Relaxed structures: TaS2

A second layer was laid on a sheet of TaS2, in different stackings. The atoms and the in-plane lattice relaxed, and the threefold axis kept the layers from sliding.

A sheet of TaS2, relaxed in PBE+D3(BJ) (VASP):
3
Lattice="-1.6555 2.8675 0 -1.6555 -2.8675 0 0 0 16.1638" pbc="T T F"
S -1.656 -0.956 6.514
Ta -1.656 0.956 8.082
S -1.656 -0.956 9.649

A sheet of TaS2, two layers, parallel, S over S, relaxed in PBE+D3(BJ) (VASP):
6
Lattice="-1.6532 2.8633 0 -1.6532 -2.8633 0 0 0 22.9329" pbc="T T F"
S 0 0 6.655
Ta -1.653 -0.954 8.229
S 0 0 9.791
S 0 0 13.142
Ta -1.653 -0.954 14.704
S 0 0 16.278

A sheet of TaS2, two layers, parallel, S over Ta, relaxed in PBE+D3(BJ) (VASP):
6
Lattice="-1.6527 2.8626 0 -1.6527 -2.8626 0 0 0 22.2329" pbc="T T F"
S 0 0 6.558
Ta -1.653 -0.954 8.129
S 0 0 9.693
S -1.653 -0.954 12.54
Ta -1.653 0.954 14.103
S -1.653 -0.954 15.677

A sheet of TaS2, two layers, turned 180°, S over Ta, relaxed in PBE+D3(BJ) (VASP):
6
Lattice="-1.653 2.863 0 -1.653 -2.863 0 0 0 22.2329" pbc="T T F"
S 0 0 6.533
Ta -1.653 -0.954 8.106
S 0 0 9.668
S -1.653 -0.954 12.565
Ta 0 0 14.127
S -1.653 -0.954 15.7

A sheet of TaS2, two layers, turned 180°, S over a hollow, relaxed in PBE+D3(BJ) (VASP):
6
Lattice="-1.6527 2.8625 0 -1.6527 -2.8625 0 0 0 22.2329" pbc="T T F"
S 0 0 6.602
Ta -1.653 -0.954 8.178
S 0 0 9.738
S -1.653 0.954 12.495
Ta -1.653 -0.954 14.055
S -1.653 0.954 15.631
